Computed properties of La3Ru2NiSn3 (P-62m)

This crystal was built from La3Rh2NiSn3 (P-62m) by replacing Rh by Ru.

Structure relaxed by r2SCAN in our DFT code. Relaxed separately: PBEsol (our DFT code), the machine-learned potential MACE-MPA-0 and LDA (VASP).

Computing times, on virtual CPUs of a shared Intel Xeon server
Method | k-points | One run
r2SCAN (our DFT code) | 5×5×8 | 3.8 min on 1 CPU
PBEsol (our DFT code) | 5×5×8 | 89 s on 1 CPU
LDA (VASP) | 5×5×8 | not given
r2SCAN (our DFT code, second run) | 5×5×8 | 1.9 min on 1 CPU
MACE-MPA-0 | n/a | under 1 s on 1 CPU
One run is the wall time to compute the 9-atom cell from scratch, at fixed geometry with those k-points, plus any analysis of its bands, orbitals and charges, which differs between methods.

The properties listed below are for a state with no moment on Ni. The density of states is a broadened average over interpolated bands, and can be 20% or more from the value at the Fermi level itself.

The crystal is hexagonal (P-62m). Its primitive cell in extended XYZ format, in Å:
9
Lattice="7.4404 0 0 -3.7202 6.4436 0 0 0 4.2147" pbc="T T T"
Ni 0 0 0
Ru 0 4.296 2.107
Ru 3.72 2.148 2.107
Sn 5.631 0 2.107
Sn 0.905 1.567 2.107
Sn -2.815 4.877 2.107
La 3.097 0 0
La 2.172 3.761 0
La -1.549 2.682 0

Property | Method and value
Formation energy (eV/atom) | r2SCAN gives −0.569, PBEsol gives −0.564, MACE-MPA-0 gives −0.572, LDA gives −0.566
Volume per atom (Å³) | r2SCAN gives 22.45, PBEsol gives 21.71, MACE-MPA-0 gives 22.44, LDA gives 21.25
Density of states at E_F (states/eV per atom) | r2SCAN gives 0.60, PBEsol gives 0.64, LDA gives 0.63
Highest phonon at Γ (cm⁻¹) | PBEsol gives 183, MACE-MPA-0 gives 159

It has no band gap in r2SCAN, and the states at the Fermi level are mainly Ru d, La d and Sn p.

At 0 K, r2SCAN finds it unstable against strain, though PBEsol finds no imaginary vibration at the zone centre.